Relaxed structures: TaRh3

In TaRh3, one Ta atom in 8 was replaced by Fe or Cu. All runs used one cell of 32 atoms, in which the atoms and the lattice relaxed.

Fe substituting for Ta in TaRh3 (Pm-3m), 1 in 8, spin-polarized, relaxed in r2SCAN:
{"group": "Pm-3m", "cell": {"a": 7.711}, "sites": [["Fe", "1a", 0, 0, 0], ["Rh", "12i", 0, 0.2492, 0.2492], ["Rh", "12j", 0.2498, 0.2498, 0.5], ["Ta", "1b", 0.5, 0.5, 0.5], ["Ta", "3c", 0, 0.5, 0.5], ["Ta", "3d", 0, 0, 0.5]]}

Fe substituting for Ta in TaRh3 (Pm-3m), 1 in 8, spin-polarized, relaxed in PBEsol:
{"group": "Pm-3m", "cell": {"a": 7.672}, "sites": [["Fe", "1a", 0, 0, 0], ["Rh", "12i", 0, 0.2485, 0.2485], ["Rh", "12j", 0.2497, 0.2497, 0.5], ["Ta", "1b", 0.5, 0.5, 0.5], ["Ta", "3c", 0, 0.5, 0.5], ["Ta", "3d", 0, 0, 0.5]]}

Fe substituting for Ta in TaRh3 (Pm-3m), 1 in 8, spin-polarized, relaxed in r2SCAN+rVV10:
{"group": "Pm-3m", "cell": {"a": 7.687}, "sites": [["Fe", "1a", 0, 0, 0], ["Rh", "12i", 0, 0.2491, 0.2491], ["Rh", "12j", 0.2498, 0.2498, 0.5], ["Ta", "1b", 0.5, 0.5, 0.5], ["Ta", "3c", 0, 0.5, 0.5], ["Ta", "3d", 0, 0, 0.5]]}

Fe substituting for Ta in TaRh3 (Pm-3m), 1 in 8, spin-polarized, relaxed in HSE06:
{"group": "Pm-3m", "cell": {"a": 7.682}, "sites": [["Fe", "1a", 0, 0, 0], ["Rh", "12i", 0, 0.2499, 0.2499], ["Rh", "12j", 0.2499, 0.2499, 0.5], ["Ta", "1b", 0.5, 0.5, 0.5], ["Ta", "3c", 0, 0.5, 0.5], ["Ta", "3d", 0, 0, 0.5]]}

Fe substituting for Ta in TaRh3 (Pm-3m), 1 in 8, spin-polarized, relaxed in HSE12:
{"group": "Pm-3m", "cell": {"a": 7.671}, "sites": [["Fe", "1a", 0, 0, 0], ["Rh", "12i", 0, 0.25, 0.25], ["Rh", "12j", 0.25, 0.25, 0.5], ["Ta", "1b", 0.5, 0.5, 0.5], ["Ta", "3c", 0, 0.5, 0.5], ["Ta", "3d", 0, 0, 0.5]]}

Cu substituting for Ta in TaRh3 (Pm-3m), 1 in 8, relaxed in r2SCAN:
{"group": "Pm-3m", "cell": {"a": 7.708}, "sites": [["Cu", "1a", 0, 0, 0], ["Rh", "12i", 0, 0.2496, 0.2496], ["Rh", "12j", 0.2499, 0.2499, 0.5], ["Ta", "1b", 0.5, 0.5, 0.5], ["Ta", "3c", 0, 0.5, 0.5], ["Ta", "3d", 0, 0, 0.5]]}

Cu substituting for Ta in TaRh3 (Pm-3m), 1 in 8, relaxed in PBEsol:
{"group": "Pm-3m", "cell": {"a": 7.671}, "sites": [["Cu", "1a", 0, 0, 0], ["Rh", "12i", 0, 0.2493, 0.2493], ["Rh", "12j", 0.2499, 0.2499, 0.5], ["Ta", "1b", 0.5, 0.5, 0.5], ["Ta", "3c", 0, 0.5, 0.5], ["Ta", "3d", 0, 0, 0.5]]}

Cu substituting for Ta in TaRh3 (Pm-3m), 1 in 8, relaxed in r2SCAN+rVV10:
{"group": "Pm-3m", "cell": {"a": 7.684}, "sites": [["Cu", "1a", 0, 0, 0], ["Rh", "12i", 0, 0.2494, 0.2494], ["Rh", "12j", 0.2499, 0.2499, 0.5], ["Ta", "1b", 0.5, 0.5, 0.5], ["Ta", "3c", 0, 0.5, 0.5], ["Ta", "3d", 0, 0, 0.5]]}

Cu substituting for Ta in TaRh3 (Pm-3m), 1 in 8, relaxed in HSE06:
{"group": "Pm-3m", "cell": {"a": 7.678}, "sites": [["Cu", "1a", 0, 0, 0], ["Rh", "12i", 0, 0.2503, 0.2503], ["Rh", "12j", 0.2501, 0.2501, 0.5], ["Ta", "1b", 0.5, 0.5, 0.5], ["Ta", "3c", 0, 0.5, 0.5], ["Ta", "3d", 0, 0, 0.5]]}

Cu substituting for Ta in TaRh3 (Pm-3m), 1 in 8, relaxed in HSE12:
{"group": "Pm-3m", "cell": {"a": 7.666}, "sites": [["Cu", "1a", 0, 0, 0], ["Rh", "12i", 0, 0.2504, 0.2504], ["Rh", "12j", 0.2502, 0.2502, 0.5], ["Ta", "1b", 0.5, 0.5, 0.5], ["Ta", "3c", 0, 0.5, 0.5], ["Ta", "3d", 0, 0, 0.5]]}
